Computed properties of TiSi3C4 (P3m1)

The starting structure is that of SiC (P6_3mc), with 1/4 of the Si replaced by Ti in one ordered arrangement.

LDA: plane-wave DFT (VASP), gave the structure
G0W0@PBE: many-body GW (VASP), at the LDA geometry
PET-OMAD-S: machine-learned potential, relaxed for itself

Computing times, on virtual CPUs of a shared server
Method | k-points | One run
LDA (VASP) | 10×10×3 | not given
r2SCAN (Quantum ESPRESSO) | 10×10×3 | 3.7 min on 2 CPUs
G0W0@PBE (VASP) | 5×5×1 | not given
PET-OMAD-S | n/a | under 1 s on 1 CPU
One run is the wall time to compute the 8-atom cell from scratch, at fixed geometry with those k-points, plus any analysis of its bands, orbitals and charges, which differs between methods.

The G0W0@PBE k-mesh misses a band edge, which was reached by a step of 0.65 eV along the LDA bands. The formation energy's elemental references include diamond-cubic C.

The crystal is trigonal (P3m1). Its primitive cell in POSCAR format:
TiSi3C4
1.0
1.5598 2.7017 0
1.5598 -2.7017 0
0 0 -10.2525
C Si Ti
4 3 1
Direct
0.6667 0.3333 0.7456
0.3333 0.6667 0.2626
0 0 0.5029
0 0 0.9881
0.6667 0.3333 0.9322
0.3333 0.6667 0.4436
0 0 0.6881
0 0 0.1889

Ti has 4 C at 1.95 to 2.06 Å; Si has 4 C at 1.86 to 1.91 Å.

At 0 K, LDA finds no imaginary vibration at the zone centre.

Property | Method and value
Band gap (eV) | LDA gives 1.04, G0W0@PBE gives 1.73
Formation energy (eV/atom) | LDA gives −0.158, PET-OMAD-S gives −0.168
Volume per atom (Å³) | LDA gives 10.80, PET-OMAD-S gives 10.99
Bulk modulus (GPa) | LDA gives 211, PET-OMAD-S gives 195
Harmonic-mean electron mass (m_e) | LDA gives 0.422
Harmonic-mean hole mass (m_e) | LDA gives 0.58

In LDA the gap is nearly direct; the conduction edge is mainly Ti d. The tight-binding model GFN1-xTB disagrees on the harmonic-mean electron mass, giving 1.373 m_e.